Relaxed structures: ZrAgZn2

In ZrAgZn2, every Zr atom was replaced by Ti or Hf. Each began in the structure of ZrAgZn2, and the atoms and the lattice relaxed within its symmetry.

ZrAgZn2 (Fm-3m), relaxed in PBEsol+SOC (our DFT code):
{"group": "Fm-3m", "cell": {"a": 6.374}, "sites": [["Ag", "4b", 0, 0, 0.5], ["Zn", "8c", 0.25, 0.25, 0.25], ["Zr", "4a", 0, 0, 0]]}

ZrAgZn2 (Fm-3m), relaxed in mBEEF (VASP):
{"group": "Fm-3m", "cell": {"a": 6.445}, "sites": [["Ag", "4b", 0, 0, 0.5], ["Zn", "8c", 0.25, 0.25, 0.25], ["Zr", "4a", 0, 0, 0]]}

ZrAgZn2 (Fm-3m), relaxed in LDA (SIESTA):
{"group": "Fm-3m", "cell": {"a": 6.276}, "sites": [["Ag", "4b", 0, 0, 0.5], ["Zn", "8c", 0.25, 0.25, 0.25], ["Zr", "4a", 0, 0, 0]]}

TiAgZn2 (Fm-3m), relaxed in mBEEF (VASP):
{"group": "Fm-3m", "cell": {"a": 6.241}, "sites": [["Ag", "4b", 0, 0, 0.5], ["Ti", "4a", 0, 0, 0], ["Zn", "8c", 0.25, 0.25, 0.25]]}

TiAgZn2 (Fm-3m), relaxed in r2SCAN+SOC (our DFT code):
{"group": "Fm-3m", "cell": {"a": 6.235}, "sites": [["Ag", "4b", 0, 0, 0.5], ["Ti", "4a", 0, 0, 0], ["Zn", "8c", 0.25, 0.25, 0.25]]}

TiAgZn2 (Fm-3m), relaxed in LDA (SIESTA):
{"group": "Fm-3m", "cell": {"a": 6.102}, "sites": [["Ag", "4b", 0, 0, 0.5], ["Ti", "4a", 0, 0, 0], ["Zn", "8c", 0.25, 0.25, 0.25]]}

HfAgZn2 (Fm-3m), relaxed in mBEEF (VASP):
{"group": "Fm-3m", "cell": {"a": 6.374}, "sites": [["Ag", "4b", 0, 0, 0.5], ["Hf", "4a", 0, 0, 0], ["Zn", "8c", 0.25, 0.25, 0.25]]}

HfAgZn2 (Fm-3m), relaxed in r2SCAN+SOC (our DFT code):
{"group": "Fm-3m", "cell": {"a": 6.389}, "sites": [["Ag", "4b", 0, 0, 0.5], ["Hf", "4a", 0, 0, 0], ["Zn", "8c", 0.25, 0.25, 0.25]]}

HfAgZn2 (Fm-3m), relaxed in LDA (SIESTA):
{"group": "Fm-3m", "cell": {"a": 6.241}, "sites": [["Ag", "4b", 0, 0, 0.5], ["Hf", "4a", 0, 0, 0], ["Zn", "8c", 0.25, 0.25, 0.25]]}

TiAgZn2 (Fm-3m), held on the lattice of ZrAgZn2, relaxed in r2SCAN (our DFT code):
{"group": "Fm-3m", "cell": {"a": 6.426}, "sites": [["Ag", "4b", 0, 0, 0.5], ["Ti", "4a", 0, 0, 0], ["Zn", "8c", 0.25, 0.25, 0.25]]}

TiAgZn2 (Fm-3m), held on the lattice of ZrAgZn2, relaxed in PBEsol (VASP):
{"group": "Fm-3m", "cell": {"a": 6.379}, "sites": [["Ag", "4b", 0, 0, 0.5], ["Ti", "4a", 0, 0, 0], ["Zn", "8c", 0.25, 0.25, 0.25]]}

TiAgZn2 (Fm-3m), held on the lattice of ZrAgZn2, relaxed in PBEsol+SOC (our DFT code):
{"group": "Fm-3m", "cell": {"a": 6.374}, "sites": [["Ag", "4b", 0, 0, 0.5], ["Ti", "4a", 0, 0, 0], ["Zn", "8c", 0.25, 0.25, 0.25]]}

TiAgZn2 (Fm-3m), held on the lattice of ZrAgZn2, relaxed in mBEEF (VASP):
{"group": "Fm-3m", "cell": {"a": 6.445}, "sites": [["Ag", "4b", 0, 0, 0.5], ["Ti", "4a", 0, 0, 0], ["Zn", "8c", 0.25, 0.25, 0.25]]}

TiAgZn2 (Fm-3m), held on the lattice of ZrAgZn2, relaxed in r2SCAN+SOC (our DFT code):
{"group": "Fm-3m", "cell": {"a": 6.425}, "sites": [["Ag", "4b", 0, 0, 0.5], ["Ti", "4a", 0, 0, 0], ["Zn", "8c", 0.25, 0.25, 0.25]]}

TiAgZn2 (Fm-3m), held on the lattice of ZrAgZn2, relaxed in HSE06 (our DFT code):
{"group": "Fm-3m", "cell": {"a": 6.466}, "sites": [["Ag", "4b", 0, 0, 0.5], ["Ti", "4a", 0, 0, 0], ["Zn", "8c", 0.25, 0.25, 0.25]]}

TiAgZn2 (Fm-3m), held on the lattice of ZrAgZn2, relaxed in LDA (SIESTA):
{"group": "Fm-3m", "cell": {"a": 6.277}, "sites": [["Ag", "4b", 0, 0, 0.5], ["Ti", "4a", 0, 0, 0], ["Zn", "8c", 0.25, 0.25, 0.25]]}
